Crystal record: CrFeZnAl (P4mm)

The starting structure is that of MnZn (Pm-3m), with Mn replaced by equal parts of Cr and Fe and half of the Zn replaced by Al in one ordered arrangement.

PBE: plane-wave DFT (Quantum ESPRESSO), gave the structure
SevenNet-0: machine-learned potential, relaxed for itself
SCAN: meta-GGA DFT (GPAW), at the PBE geometry

Computing times, on virtual CPUs of a shared server
Method | k-points | One run
PBE (Quantum ESPRESSO) | 13×13×7 | 1.8 min on 8 CPUs
SCAN (GPAW) | 13×13×7 | not given
SevenNet-0 | n/a | under 1 s on 1 CPU
One run is the wall time to compute the 4-atom cell from scratch, at fixed geometry with those k-points, plus any analysis of its bands, orbitals and charges, which differs between methods.

The density of states is a broadened average over interpolated bands, and can be 20% or more from the value at the Fermi level itself. The Fermi velocity is from interpolated bands, which at times puts it 10 to 20% too low. Bulk CrFeZnAl was computed with parallel spins. At its relaxed geometry under PBE, the lower of two antiparallel starts ends about 40 meV per magnetic atom higher, and no other order was tried.

The crystal is tetragonal (P4mm). Its primitive cell in POSCAR format:
CrFeZnAl
1.0
3.0736 0 0
0 3.0736 0
0 0 5.6645
Al Cr Fe Zn
1 1 1 1
Direct
0.5 0.5 0.7352
0 0 0.0015
0 0 0.5037
0.5 0.5 0.2596

Formation energy (eV/atom): PBE gives 0.037, SevenNet-0 gives −0.074
Spin moment per atom (μB): PBE gives 1.23, SCAN gives 1.32
Volume per atom (Å³): PBE gives 13.38, SevenNet-0 gives 12.78
Bulk modulus (GPa): SevenNet-0 gives 114
Density of states at E_F (states/eV per atom): PBE gives 0.58, SCAN gives 0.29
Mean Fermi velocity (10⁵ m/s): PBE gives 2.4, SCAN gives 3.8

It has no band gap in PBE, and the states at the Fermi level are mainly Fe d and Cr d. Local-orbital LDA in the program CP2K has no result, as it relaxes the parent to another structure. All-electron WC in the program Elk has no result, as it failed a test of convergence.

At 0 K, SevenNet-0 finds a vibration that is very soft or unstable. In PBE it is unstable against its elements.